RuCoAl2 (P4/mmm)

RuCoAl2 was built from RuNiAl2 (P4/mmm; itself made from CoFe by substitution) by replacing Ni by Co.

Method
Structure relaxed by LDA in the program VASP. Relaxed separately: the machine-learned potential SevenNet-0.

Computing times, on virtual CPUs of a shared server
Method | k-points | One run
LDA (VASP) | 13×13×7 | 43 s on 1 CPU
SevenNet-0 | n/a | under 1 s on 1 CPU
One run is the wall time to compute the 4-atom cell from scratch, at fixed geometry with those k-points, plus any analysis of its bands, orbitals and charges, which differs between methods.

The density of states is a broadened average over interpolated bands, and can be 20% or more from the value at the Fermi level itself. The properties listed below are for a state with no moment on Co. The Fermi velocity is from interpolated bands, which at times puts it 10 to 20% too low.

Properties
Property | LDA | SevenNet-0
Formation energy (eV/atom) | −0.658 | −0.675
Volume per atom (Å³) | 12.03 | 12.68
Bulk modulus (GPa) | n/a | 194
Density of states at E_F (states/eV per atom) | 0.57 | n/a
Highest phonon at Γ (cm⁻¹) | 394 | 359
Mean Fermi velocity (10⁵ m/s) | 3.8 | n/a

It has no band gap in LDA, and the states at the Fermi level are mainly Ru d and Co d.

Stability
At 0 K, LDA finds no imaginary vibration at the zone centre.

Structure
The crystal is tetragonal (P4/mmm). Its primitive cell in POSCAR format:
RuCoAl2
1.0
0 2.8922 0
0 0 2.8922
5.7544 0 0
Al Co Ru
2 1 1
Direct
0 0 0.759
0 0 0.241
0.5 0.5 0
0.5 0.5 0.5